Relaxed structures: Fe3Pt2Ni5

In Fe3Pt2Ni5, every Ni atom was replaced by Co or Pd. Each began in the structure of Fe3Pt2Ni5, and the atoms and the lattice relaxed within its symmetry.

Fe3Pt2Ni5 (P4/mmm), spin-polarized, relaxed in LDA (Quantum ESPRESSO):
{"group": "P4/mmm", "cell": {"a": 2.554, "c": 17.415}, "sites": [["Fe", "1a", 0, 0, 0], ["Fe", "2g", 0, 0, 0.405], ["Ni", "1d", 0.5, 0.5, 0.5], ["Ni", "2h", 0.5, 0.5, 0.0939], ["Ni", "2h", 0.5, 0.5, 0.3107], ["Pt", "2g", 0, 0, 0.2024]]}

Fe3Pt2Co5 (P4/mmm), spin-polarized, unstable to distortion according to a learned potential, relaxed in PBEsol (VASP) (doubtful):
{"group": "P4/mmm", "cell": {"a": 2.785, "c": 15.118}, "sites": [["Co", "1d", 0.5, 0.5, 0.5], ["Co", "2h", 0.5, 0.5, 0.0896], ["Co", "2h", 0.5, 0.5, 0.3185], ["Fe", "1a", 0, 0, 0], ["Fe", "2g", 0, 0, 0.4063], ["Pt", "2g", 0, 0, 0.2035]]}

Fe3Pt2Pd5 (P4/mmm), spin-polarized, relaxed in LDA (Quantum ESPRESSO) (doubtful):
{"group": "P4/mmm", "cell": {"a": 2.674, "c": 18.846}, "sites": [["Fe", "1a", 0, 0, 0], ["Fe", "2g", 0, 0, 0.4041], ["Pd", "1d", 0.5, 0.5, 0.5], ["Pd", "2h", 0.5, 0.5, 0.0936], ["Pd", "2h", 0.5, 0.5, 0.3102], ["Pt", "2g", 0, 0, 0.2019]]}

Fe3Pt2Pd5 (P4/mmm), held on the lattice of Fe3Pt2Ni5, spin-polarized, relaxed in PBEsol (VASP) (doubtful):
{"group": "P4/mmm", "cell": {"a": 2.578, "c": 17.653}, "sites": [["Fe", "1a", 0, 0, 0], ["Fe", "2g", 0, 0, 0.4046], ["Pd", "1d", 0.5, 0.5, 0.5], ["Pd", "2h", 0.5, 0.5, 0.0932], ["Pd", "2h", 0.5, 0.5, 0.3111], ["Pt", "2g", 0, 0, 0.2021]]}
